Relaxed structures: TaPt6Ga

The Ga and Ta atoms of TaPt6Ga were arranged in different patterns on the sites that they share. All patterns used one cell of 24 atoms with 6 of these sites, and the atoms and the lattice relaxed.

TaPt6Ga (Cmmm), relaxed in PBEsol (VASP):
{"group": "Cmmm", "cell": {"a": 5.555, "b": 16.617, "c": 7.854}, "sites": [["Ga", "2a", 0, 0, 0], ["Ga", "4j", 0, 0.3368, 0.5], ["Pt", "2b", 0, 0.5, 0], ["Pt", "2c", 0, 0.5, 0.5], ["Pt", "4i", 0, 0.1662, 0], ["Pt", "4j", 0, 0.1657, 0.5], ["Pt", "8m", 0.25, 0.25, 0.2457], ["Pt", "16r", 0.25, 0.417, 0.2498], ["Ta", "2d", 0, 0, 0.5], ["Ta", "4i", 0, 0.3297, 0]]}

TaPt6Ga (Amm2), relaxed in PBEsol (VASP):
{"group": "Amm2", "cell": {"a": 7.833, "b": 5.558, "c": 16.666}, "sites": [["Ga", "2a", 0, 0, 0.0033], ["Ga", "2b", 0.5, 0, 0.0004], ["Ga", "2b", 0.5, 0, 0.6635], ["Pt", "2a", 0, 0, 0.1686], ["Pt", "2a", 0, 0, 0.4993], ["Pt", "2a", 0, 0, 0.8318], ["Pt", "2b", 0.5, 0, 0.1688], ["Pt", "2b", 0.5, 0, 0.4989], ["Pt", "2b", 0.5, 0, 0.8315], ["Pt", "8f", 0.2476, 0.2476, 0.5843], ["Pt", "8f", 0.2482, 0.2482, 0.2506], ["Pt", "8f", 0.2502, 0.2465, 0.4153], ["Ta", "2a", 0, 0, 0.3324], ["Ta", "2a", 0, 0, 0.6644], ["Ta", "2b", 0.5, 0, 0.3362]]}
